Crystal record: CsRbAl2Te4 (C2)

This crystal was built from CsRbGa2Te4 (C2; itself made from CsGaS2 by substitution) by replacing Ga by Al.

How was it computed?
The geometry is from PBEsol (our DFT code, 420 eV cutoff) under symmetry constraints. Single-point runs followed with the hybrid PBE0 (VASP). Values from the machine-learned potential PET-OMat-S follow a separate relaxation.

Computing times, on virtual CPUs of a shared Intel Xeon (Granite Rapids) server
Method | k-points | One run
PBEsol (our DFT code) | 4×4×4 | 2 min on 1 CPU
r2SCAN (VASP) | 4×4×4 | not given
PBE0 (VASP) | 2×2×3 | not given
PET-OMat-S | n/a | under 1 s on 1 CPU
One run is the wall time to compute the 8-atom cell from scratch, at fixed geometry with those k-points, plus any analysis of its bands, orbitals and charges, which differs between methods.

The PBE0 k-mesh misses a band edge, which was reached by a step of 0.27 eV along the PBEsol bands. Spin-orbit coupling is left out of the properties listed below, though the crystal holds Te. In PBEsol, the conduction edge lies off the points of symmetry and was only roughly located, which at times puts the electron mass 10% or more off. In PBEsol, the valence edge lies off the points of symmetry and was only roughly located, which at times puts the hole mass 10% or more off.

Where are the atoms?
data_CsRbAl2Te4
_symmetry_space_group_name_H-M 'C2'
_symmetry_Int_Tables_number 5
_cell_length_a 8.14
_cell_length_b 12.817
_cell_length_c 6.487
_cell_angle_alpha 90
_cell_angle_beta 114.63
_cell_angle_gamma 90
loop_
_atom_site_label
_atom_site_fract_x
_atom_site_fract_y
_atom_site_fract_z
Al1 0 0.9959 0.5
Al2 0 0.0035 0
Rb1 0 0.3684 0.5
Te1 0.3045 0.3847 0.1409
Te2 0.1952 0.1148 0.359
Cs1 0 0.6331 0

What is known of its stability?
At 0 K, PBEsol finds a vibration that is very soft or unstable.

What does the calculation predict?
Property | Method and value
Band gap (eV) | PBEsol gives 1.89, PBE0 gives 3.43
Formation energy (eV/atom) | PBEsol gives −0.783, PET-OMat-S gives −0.839
Volume per atom (Å³) | PBEsol gives 38.45, PET-OMat-S gives 42.29
Bulk modulus (GPa) | PBEsol gives 12, PET-OMat-S gives 10
Harmonic-mean electron mass (m_e) | PBEsol gives 0.796
Harmonic-mean hole mass (m_e) | PBEsol gives 0.73

In PBEsol the gap is indirect; the valence edge is mainly Te p; the conduction edge is mainly Al s and Te p.